Relaxed structures: Mn6RuPd

Biaxial strain was applied to Mn6RuPd in the (0001) plane. Positive strain is tensile. The atoms and the rest of the lattice relaxed, so that the only stress is the imposed one.

Mn6RuPd (P-6m2), relaxed in PBEsol (Quantum ESPRESSO):
{"group": "P-6m2", "cell": {"a": 5.115, "c": 3.984}, "sites": [["Mn", "3j", 0.3082, 0.1541, 0], ["Mn", "3k", 0.1537, 0.3073, 0.5], ["Pd", "1c", "1/3", "2/3", 0], ["Ru", "1f", "2/3", "1/3", 0.5]]}

Mn6RuPd (P-6m2), -0.75% biaxial strain in the (0001) plane, relaxed in PBEsol (Quantum ESPRESSO):
{"group": "P-6m2", "cell": {"a": 5.077, "c": 4.002}, "sites": [["Mn", "3j", 0.3094, 0.1547, 0], ["Mn", "3k", 0.1545, 0.309, 0.5], ["Pd", "1c", "1/3", "2/3", 0], ["Ru", "1f", "2/3", "1/3", 0.5]]}

Mn6RuPd (P-6m2), +0.75% biaxial strain in the (0001) plane, relaxed in PBEsol (Quantum ESPRESSO):
{"group": "P-6m2", "cell": {"a": 5.154, "c": 3.964}, "sites": [["Mn", "3j", 0.3069, 0.1535, 0], ["Mn", "3k", 0.1528, 0.3055, 0.5], ["Pd", "1c", "1/3", "2/3", 0], ["Ru", "1f", "2/3", "1/3", 0.5]]}

Mn6RuPd (P-6m2), +1.5% biaxial strain in the (0001) plane, relaxed in PBEsol (Quantum ESPRESSO):
{"group": "P-6m2", "cell": {"a": 5.192, "c": 3.946}, "sites": [["Mn", "3j", 0.3056, 0.1528, 0], ["Mn", "3k", 0.1519, 0.3038, 0.5], ["Pd", "1c", "1/3", "2/3", 0], ["Ru", "1f", "2/3", "1/3", 0.5]]}

Mn6RuPd (P-6m2), +1.5% biaxial strain in the (0001) plane, other dimensions held, relaxed in PBEsol (Quantum ESPRESSO):
{"group": "P-6m2", "cell": {"a": 5.192, "c": 3.984}, "sites": [["Mn", "3j", 0.3056, 0.1528, 0], ["Mn", "3k", 0.1519, 0.3038, 0.5], ["Pd", "1c", "1/3", "2/3", 0], ["Ru", "1f", "2/3", "1/3", 0.5]]}
